Relaxed structures: BaPt2Ga2

One point defect at a time was put into BaPt2Ga2: Ga vacancy; Pt-on-Ga antisite; Ba interstitial. The perfect cell has 25 atoms. Its lattice was held, and the atoms relaxed.

BaPt2Ga2 (I4/mmm), relaxed in PBEsol:
{"group": "I4/mmm", "cell": {"a": 4.384, "c": 10.807}, "sites": [["Ba", "2a", 0, 0, 0], ["Ga", "4d", 0, 0.5, 0.25], ["Pt", "4e", 0, 0, 0.3707]]}

A neutral Ga vacancy in BaPt2Ga2 (I4/mmm), 25-atom cell, relaxed in r2SCAN:
{"group": "I-4", "cell": {"a": 9.88, "c": 10.967}, "sites": [["Ba", "2c", 0, 0.5, 0.25], ["Ba", "8g", 0.0971, 0.807, 0.7592], ["Ga", "2b", 0, 0, 0.5], ["Ga", "8g", 0.0939, 0.2968, 0.5043], ["Ga", "8g", 0.0995, 0.2969, 0.9989], ["Pt", "4f", 0, 0.5, 0.619], ["Pt", "8g", 0.0988, 0.802, 0.3791], ["Pt", "8g", 0.1091, 0.7837, 0.1198]]}

A neutral Ga vacancy in BaPt2Ga2 (I4/mmm), 25-atom cell, relaxed in PBEsol:
{"group": "I-4", "cell": {"a": 9.804, "c": 10.807}, "sites": [["Ba", "2c", 0, 0.5, 0.25], ["Ba", "8g", 0.0972, 0.8071, 0.7586], ["Ga", "2b", 0, 0, 0.5], ["Ga", "8g", 0.0943, 0.297, 0.5042], ["Ga", "8g", 0.0993, 0.2967, 0.9988], ["Pt", "4f", 0, 0.5, 0.6218], ["Pt", "8g", 0.099, 0.8016, 0.3767], ["Pt", "8g", 0.1083, 0.7848, 0.122]]}

A neutral Pt-on-Ga antisite in BaPt2Ga2 (I4/mmm), 25-atom cell, relaxed in r2SCAN:
{"group": "I-4", "cell": {"a": 9.88, "c": 10.967}, "sites": [["Ba", "2c", 0, 0.5, 0.25], ["Ba", "8g", 0.0965, 0.8036, 0.7529], ["Ga", "2b", 0, 0, 0.5], ["Ga", "8g", 0.0959, 0.2988, 0.4984], ["Ga", "8g", 0.0972, 0.2937, 0.9998], ["Pt", "2a", 0, 0, 0], ["Pt", "4f", 0, 0.5, 0.6157], ["Pt", "8g", 0.1032, 0.7999, 0.3816], ["Pt", "8g", 0.1076, 0.7879, 0.1228]]}

A neutral Pt-on-Ga antisite in BaPt2Ga2 (I4/mmm), 25-atom cell, relaxed in PBEsol:
{"group": "I-4", "cell": {"a": 9.804, "c": 10.807}, "sites": [["Ba", "2c", 0, 0.5, 0.25], ["Ba", "8g", 0.0969, 0.804, 0.7516], ["Ga", "2b", 0, 0, 0.5], ["Ga", "8g", 0.096, 0.2924, 0.9991], ["Ga", "8g", 0.0969, 0.3005, 0.4983], ["Pt", "2a", 0, 0, 0], ["Pt", "4f", 0, 0.5, 0.6201], ["Pt", "8g", 0.1042, 0.7985, 0.3811], ["Pt", "8g", 0.1063, 0.7896, 0.1272]]}

A neutral Ba interstitial in BaPt2Ga2 (I4/mmm), 25-atom cell, relaxed in r2SCAN:
26
Lattice="-2.2092 -6.6276 -5.4836 6.6276 -2.2092 5.4836 -2.2092 -6.6276 5.4836" pbc="T T T"
Ba -2.209 -6.628 -5.228
Ga 0.22 -6.896 -2.804
Ga -2.069 -9.038 -2.665
Pt -2.209 -6.628 -1.996
Pt -1.906 -10.963 -0.999
Ba -0.385 -8.123 0.247
Ba -0.428 -4.52 0.2
Ga 0 -11.046 0.613
Pt 2.213 -6.373 1.297
Pt 2.205 -2.463 1.297
Pt -2.271 -11.125 1.737
Pt 2.271 -10.967 1.737
Pt -2.209 -6.628 2.352
Ga 1.989 -8.568 2.68
Ga 4.278 -6.427 2.819
Ga 2.209 -4.418 2.835
Ga 0.247 -6.29 2.932
Ga 4.171 -2.546 2.932
Ga -2.471 -8.97 3.155
Ba 0 -11.046 3.728
Pt 0.126 -13.781 4.22
Pt -0.126 -8.311 4.22
Pt 4.115 -4.502 4.484
Ba 2.637 -10.944 5.683
Ba 2.595 -7.341 5.73
Ga 4.68 -6.495 8.639

A neutral Ba interstitial in BaPt2Ga2 (I4/mmm), 25-atom cell, relaxed in PBEsol:
26
Lattice="-2.1922 -6.5766 -5.4033 6.5766 -2.1922 5.4033 -2.1922 -6.5766 5.4033" pbc="T T T"
Ba -2.192 -6.577 -5.144
Ga 0.236 -6.856 -2.779
Ga -2.014 -8.979 -2.627
Pt -2.192 -6.577 -1.965
Pt -1.888 -10.886 -0.945
Ba -0.375 -8.065 0.23
Ba -0.457 -4.497 0.185
Ga 0 -10.961 0.674
Pt 2.192 -6.307 1.227
Pt 2.192 -2.462 1.227
Pt -2.28 -11.056 1.744
Pt 2.28 -10.866 1.744
Pt -2.192 -6.577 2.312
Ga 1.956 -8.49 2.625
Ga 4.207 -6.366 2.777
Ga 2.192 -4.384 2.797
Ga 0.25 -6.211 2.862
Ga 4.135 -2.558 2.862
Ga -2.457 -8.912 3.125
Ba 0 -10.961 3.731
Pt 0.159 -13.696 4.121
Pt -0.159 -8.226 4.121
Pt 4.081 -4.46 4.459
Ba 2.649 -10.848 5.588
Ba 2.567 -7.281 5.633
Ga 4.649 -6.433 8.528
